Relaxed structures: Cs2CaSe2

In Cs2CaSe2, every Se atom was replaced by S or Te. Each began in the structure of Cs2CaSe2, and the atoms and the lattice relaxed within its symmetry.

Cs2CaSe2 (Ibam), relaxed in r2SCAN (our DFT code):
{"group": "Ibam", "cell": {"a": 7.989, "b": 14.431, "c": 7.333}, "sites": [["Ca", "4a", 0, 0, 0.25], ["Cs", "8j", 0.1451, 0.3503, 0.5], ["Se", "8j", 0.1975, 0.1024, 0.5]]}

Cs2CaSe2 (Ibam), relaxed in PBEsol (our DFT code):
{"group": "Ibam", "cell": {"a": 7.881, "b": 14.173, "c": 7.241}, "sites": [["Ca", "4a", 0, 0, 0.25], ["Cs", "8j", 0.1456, 0.3508, 0.5], ["Se", "8j", 0.2003, 0.1031, 0.5]]}

Cs2CaSe2 (Ibam), relaxed in LDA (SIESTA):
{"group": "Ibam", "cell": {"a": 7.737, "b": 13.936, "c": 7.087}, "sites": [["Ca", "4a", 0, 0, 0.25], ["Cs", "8j", 0.1472, 0.3519, 0.5], ["Se", "8j", 0.2024, 0.105, 0.5]]}

Cs2CaS2 (Ibam), relaxed in PBEsol (our DFT code):
{"group": "Ibam", "cell": {"a": 7.613, "b": 13.62, "c": 7.032}, "sites": [["Ca", "4a", 0, 0, 0.25], ["Cs", "8j", 0.1405, 0.3497, 0.5], ["S", "8j", 0.197, 0.1014, 0.5]]}

Cs2CaS2 (Ibam), relaxed in LDA (SIESTA):
{"group": "Ibam", "cell": {"a": 7.468, "b": 13.418, "c": 6.882}, "sites": [["Ca", "4a", 0, 0, 0.25], ["Cs", "8j", 0.1433, 0.3507, 0.5], ["S", "8j", 0.1996, 0.1033, 0.5]]}

Cs2CaTe2 (Ibam), relaxed in PBEsol (our DFT code):
{"group": "Ibam", "cell": {"a": 8.316, "b": 15.185, "c": 7.632}, "sites": [["Ca", "4a", 0, 0, 0.25], ["Cs", "8j", 0.1561, 0.3531, 0.5], ["Te", "8j", 0.2049, 0.1061, 0.5]]}

Cs2CaTe2 (Ibam), relaxed in LDA (SIESTA):
{"group": "Ibam", "cell": {"a": 8.134, "b": 14.914, "c": 7.478}, "sites": [["Ca", "4a", 0, 0, 0.25], ["Cs", "8j", 0.1578, 0.354, 0.5], ["Te", "8j", 0.2063, 0.1082, 0.5]]}

Cs2CaS2 (Ibam), held on the lattice of Cs2CaSe2, relaxed in r2SCAN (our DFT code):
{"group": "Ibam", "cell": {"a": 7.989, "b": 14.432, "c": 7.333}, "sites": [["Ca", "4a", 0, 0, 0.25], ["Cs", "8j", 0.1414, 0.3493, 0.5], ["S", "8j", 0.189, 0.0972, 0.5]]}

Cs2CaS2 (Ibam), held on the lattice of Cs2CaSe2, relaxed in PBEsol (our DFT code):
{"group": "Ibam", "cell": {"a": 7.881, "b": 14.173, "c": 7.241}, "sites": [["Ca", "4a", 0, 0, 0.25], ["Cs", "8j", 0.141, 0.3496, 0.5], ["S", "8j", 0.1917, 0.0977, 0.5]]}

Cs2CaS2 (Ibam), held on the lattice of Cs2CaSe2, relaxed in LDA (SIESTA):
{"group": "Ibam", "cell": {"a": 7.738, "b": 13.934, "c": 7.086}, "sites": [["Ca", "4a", 0, 0, 0.25], ["Cs", "8j", 0.1417, 0.3503, 0.5], ["S", "8j", 0.1951, 0.0998, 0.5]]}
